Relaxed structures: BaRuO3

A uniaxial stress strained BaRuO3 along [111]. Positive strain is tensile. Indices refer to the conventional cell of the ordered crystal (Pm-3m). The atoms and the rest of the lattice relaxed, so that the only stress is the imposed one.

BaRuO3 (Pm-3m), -1% uniaxial strain along [111], spin-polarized, relaxed in PBEsol:
{"group": "R-3m", "cell": {"a": 5.632, "c": 6.809}, "sites": [["Ba", "3b", 0, 0, 0.5], ["O", "9d", 0, 0.5, 0.5], ["Ru", "3a", 0, 0, 0]]}

BaRuO3 (Pm-3m), +1% uniaxial strain along [111], spin-polarized, relaxed in PBEsol:
{"group": "R-3m", "cell": {"a": 5.6, "c": 6.947}, "sites": [["Ba", "3b", 0, 0, 0.5], ["O", "9d", 0, 0.5, 0.5], ["Ru", "3a", 0, 0, 0]]}

BaRuO3 (Pm-3m), +2% uniaxial strain along [111], spin-polarized, relaxed in PBEsol:
{"group": "R-3m", "cell": {"a": 5.585, "c": 7.016}, "sites": [["Ba", "3b", 0, 0, 0.5], ["O", "9d", 0, 0.5, 0.5], ["Ru", "3a", 0, 0, 0]]}

BaRuO3 (Pm-3m), +2% uniaxial strain along [111], other dimensions held, spin-polarized, relaxed in PBEsol:
{"group": "R-3m", "cell": {"a": 5.616, "c": 7.016}, "sites": [["Ba", "3b", 0, 0, 0.5], ["O", "9d", 0, 0.5, 0.5], ["Ru", "3a", 0, 0, 0]]}
